Trigonal Y3SbO6 from first principles

Y3SbO6 was built from Y3BiO6 (R-3) by replacing Bi by Sb.

Structure relaxed by r2SCAN in the program VASP. Also run on that structure: the hybrid HSE06 (VASP). Relaxed separately: PBEsol (VASP).

Computing times, on virtual CPUs of a shared Intel Xeon server
Method | k-points | One run
r2SCAN (VASP) | 3×3×3 | 3.9 min on 2 CPUs
PBEsol (VASP) | 3×3×3 | 3.3 min on 1 CPU
r2SCAN+rVV10 (VASP) | 3×3×3 | 9.6 min on 1 CPU
M06-SX (VASP) | 2×2×2 | 5.8 min on 16 CPUs
HSE06 (VASP) | 3×3×3 | 25 min on 16 CPUs
One run is the wall time to compute the 20-atom cell from scratch, at fixed geometry with those k-points, plus any analysis of its bands, orbitals and charges, which differs between methods. Semilocal runs correct the energies, forces and stresses of HSE06 (VASP) for a coarse k-mesh, and a single run's time leaves them out.

A machine-learned potential finds that this structure, once disturbed, distorts and gains at least 10 meV per atom. Spin-orbit coupling is left out of the properties listed below, though the crystal holds Sb. The HSE06 k-mesh is coarse, which can put its gap about 0.05 eV off.

The crystal is trigonal (R-3). Its primitive cell in POSCAR format:
Y3SbO6
1.0
4.815 2.78 3.7797
-4.815 2.78 3.7797
0 -5.5599 3.7797
O Y Sb
12 6 2
Direct
0.4269 0.6001 0.1814
0.5731 0.3999 0.8186
0.1814 0.4269 0.6001
0.8186 0.5731 0.3999
0.6001 0.1814 0.4269
0.3999 0.8186 0.5731
0.894 0.0262 0.6783
0.106 0.9738 0.3217
0.6783 0.894 0.0262
0.3217 0.106 0.9738
0.0262 0.6783 0.894
0.9738 0.3217 0.106
0.2484 0.4349 0.9437
0.7516 0.5651 0.0563
0.9437 0.2484 0.4349
0.0563 0.7516 0.5651
0.4349 0.9437 0.2484
0.5651 0.0563 0.7516
0 0 0
0.5 0.5 0.5

Property | r2SCAN | HSE06 | PBEsol
Band gap (eV) | 2.41 | 3.12 | 2.15
Formation energy (eV/atom) | −3.185 | n/a | −3.027
Volume per atom (Å³) | 15.18 | n/a | 14.93
Bulk modulus (GPa) | 143 | n/a | 143

In r2SCAN the gap is nearly direct; the valence edge is mainly O p and Sb s; the conduction edge is mainly Sb p and O p. G0W0@r2SCAN in the program VASP has no result, as it failed a test of convergence.

At 0 K, PBEsol finds it unstable, with imaginary vibration at the zone centre (down to 126i cm⁻¹).